Computed properties of Cs2SiCl3I3 (R3m)

This crystal was modelled from Cs2SnCl3I3 (R3m; itself made from Cs2SnI6 by substitution) by replacing Sn by Ge, then replacing Ge by Si.

PBEsol: plane-wave DFT (ABINIT), gave the structure
HSE06@PBE: hybrid DFT (GPAW), at the PBEsol geometry
PET-OMat-S: machine-learned potential, relaxed for itself
rSCAN: meta-GGA DFT (VASP), at the PBEsol geometry

Computing times, on virtual CPUs of a shared server
Method | k-points | One run
PBEsol (ABINIT) | 4×4×4 | 2 min on 12 CPUs
rSCAN (VASP) | 4×4×4 | not given
HSE06@PBE (GPAW) | 2×2×2 | not given
PET-OMat-S | n/a | under 1 s on 1 CPU
One run is the wall time to compute the 9-atom cell from scratch, at fixed geometry with those k-points, plus any analysis of its bands, orbitals and charges, which differs between methods.

Spin-orbit coupling is left out of the properties listed below, though the crystal holds I. The formation energy's elemental references include the I2 molecule.

{"space_group": "R3m (No. 160, hexagonal axes)", "abc_angstrom": [7.836, 7.836, 18.635], "angles": [90, 90, 120], "sites": [["Cl", "9b", 0.1345, 0.2691, 0.0744], ["Si", "3a", 0, 0, 0.0088], ["I", "9b", 0.5062, 0.0125, 0.2561], ["Cs", "3a", 0, 0, 0.2478], ["Cs", "3a", 0, 0, 0.7517]]}

Si has 3 Cl at 2.20 and 3 I at 2.70 Å.

At 0 K, local-orbital PBE in the program CP2K finds a vibration that is very soft or unstable.

Property | Method and value
Band gap (eV) | PBEsol gives 1.05, HSE06@PBE gives 1.93, rSCAN gives 1.37
Formation energy (eV/atom) | PBEsol gives −1.343, PET-OMat-S gives −1.334
Volume per atom (Å³) | PBEsol gives 36.70, PET-OMat-S gives 41.03
Highest TO phonon at Γ (cm⁻¹) | PET-OMat-S gives 363

In PBEsol the gap is direct; the valence edge is mainly I p; the conduction edge is mainly Si s and I p.